Relaxed structures: PdNiGeSi

Films of PdNiGeSi with (100) faces were cut to different thicknesses. Each has the bulk's composition, and bare surfaces. Indices refer to the conventional cell of the ordered crystal (Pmn21). The in-plane lattice was held at the bulk's, and all atoms relaxed.

PdNiGeSi (Pmn21), relaxed in PBE (VASP):
{"group": "Pmn2_1", "cell": {"a": 3.413, "b": 5.613, "c": 6.043}, "sites": [["Ge", "2a", 0, 0.9247, 0.4184], ["Ni", "2a", 0, 0.2656, 0.6916], ["Pd", "2a", 0, 0.7455, 0.8125], ["Si", "2a", 0, 0.4386, 0.0775]]}

The (100) surface of PdNiGeSi (Pmn21), 3.5 Å film, relaxed in PBE (VASP):
8
Lattice="5.6122 0 0 0 6.0433 0 0 0 14.7384" pbc="T T F"
Ge 5.375 0.364 6.26
Pd 4.334 4.093 6.573
Ni 1.359 4.753 6.894
Si 2.44 2.877 7.261
Si 3.172 5.899 7.477
Ni 4.253 1.731 7.845
Pd 1.278 1.071 8.166
Ge 0.237 3.385 8.478

The (100) surface of PdNiGeSi (Pmn21), 5.2 Å film, relaxed in PBE (VASP):
12
Lattice="5.6122 0 0 0 6.0433 0 0 0 16.4767" pbc="T T F"
Pd 4.241 4.171 6.514
Ge 5.261 0.407 6.61
Si 2.387 2.772 6.733
Ni 1.478 4.84 6.891
Pd 1.475 1.114 8.238
Ni 4.09 1.809 8.238
Ge 0.227 3.404 8.238
Si 3.238 5.553 8.238
Ni 1.478 4.84 9.586
Si 2.387 2.772 9.744
Ge 5.261 0.407 9.867
Pd 4.241 4.171 9.962

The (100) surface of PdNiGeSi (Pmn21), 7.0 Å film, relaxed in PBE (VASP):
16
Lattice="5.6122 0 0 0 6.0433 0 0 0 18.2151" pbc="T T F"
Ge 5.253 0.462 6.543
Pd 4.305 4.154 6.589
Si 2.441 2.794 6.844
Ni 1.461 4.84 6.885
Pd 1.47 1.116 8.232
Si 3.222 5.582 8.158
Ni 4.117 1.806 8.277
Ge 0.312 3.419 8.315
Ge 5.3 0.398 9.9
Ni 1.495 4.827 9.938
Pd 4.142 4.138 9.983
Si 2.39 2.561 10.057
Ni 4.151 1.819 11.331
Si 3.171 5.816 11.371
Pd 1.307 1.132 11.627
Ge 0.359 3.483 11.672
